Relaxed structures: InAl3As2Sb2

In InAl3As2Sb2, a fraction x of the As atoms was replaced by P. Every composition used one cell of 8 atoms with 2 of these sites, and the atoms and the lattice relaxed.

InAl3As2Sb2 (Pmm2), relaxed in PBE (VASP):
{"group": "Pmm2", "cell": {"a": 4.312, "b": 8.588, "c": 6.083}, "sites": [["Al", "1b", 0, 0.5, 0.0186], ["Al", "2h", 0.5, 0.256, 0.4819], ["As", "1c", 0.5, 0, 0.2769], ["As", "1d", 0.5, 0.5, 0.2434], ["In", "1a", 0, 0, 0.0171], ["Sb", "2g", 0, 0.2616, 0.7401]]}

InAl3As2Sb2 (Pmm2), relaxed in LDA (GPAW):
{"group": "Pmm2", "cell": {"a": 4.221, "b": 8.41, "c": 5.945}, "sites": [["Al", "1b", 0, 0.5, 0.019], ["Al", "2h", 0.5, 0.2553, 0.482], ["As", "1c", 0.5, 0, 0.2743], ["As", "1d", 0.5, 0.5, 0.2442], ["In", "1a", 0, 0, 0.0165], ["Sb", "2g", 0, 0.2607, 0.741]]}

InAl3As2Sb2 (Pmm2), relaxed in r2SCAN (VASP):
{"group": "Pmm2", "cell": {"a": 4.27, "b": 8.504, "c": 6.028}, "sites": [["Al", "1b", 0, 0.5, 0.0193], ["Al", "2h", 0.5, 0.2556, 0.4813], ["As", "1c", 0.5, 0, 0.2763], ["As", "1d", 0.5, 0.5, 0.2437], ["In", "1a", 0, 0, 0.0172], ["Sb", "2g", 0, 0.2614, 0.7404]]}

InAl3AsPSb2 (Pmm2), relaxed in LDA (GPAW):
{"group": "Pmm2", "cell": {"a": 4.189, "b": 8.32, "c": 5.902}, "sites": [["Al", "1b", 0, 0.5, 0.0163], ["Al", "2h", 0.5, 0.248, 0.478], ["As", "1d", 0.5, 0.5, 0.245], ["In", "1a", 0, 0, 0.0284], ["P", "1c", 0.5, 0, 0.2733], ["Sb", "2g", 0, 0.2572, 0.7404]]}

InAl3P2Sb2 (Pmm2), relaxed in LDA (GPAW):
{"group": "Pmm2", "cell": {"a": 4.148, "b": 8.244, "c": 5.851}, "sites": [["Al", "1b", 0, 0.5, 0.0284], ["Al", "2h", 0.5, 0.2547, 0.4734], ["In", "1a", 0, 0, 0.0249], ["P", "1c", 0.5, 0, 0.2743], ["P", "1d", 0.5, 0.5, 0.2445], ["Sb", "2g", 0, 0.2612, 0.7406]]}

InAl3P2Sb2 (Pmm2), relaxed in r2SCAN (VASP):
{"group": "Pmm2", "cell": {"a": 4.196, "b": 8.332, "c": 5.932}, "sites": [["Al", "1b", 0, 0.5, 0.0284], ["Al", "2h", 0.5, 0.255, 0.4728], ["In", "1a", 0, 0, 0.0255], ["P", "1c", 0.5, 0, 0.2764], ["P", "1d", 0.5, 0.5, 0.244], ["Sb", "2g", 0, 0.2617, 0.74]]}
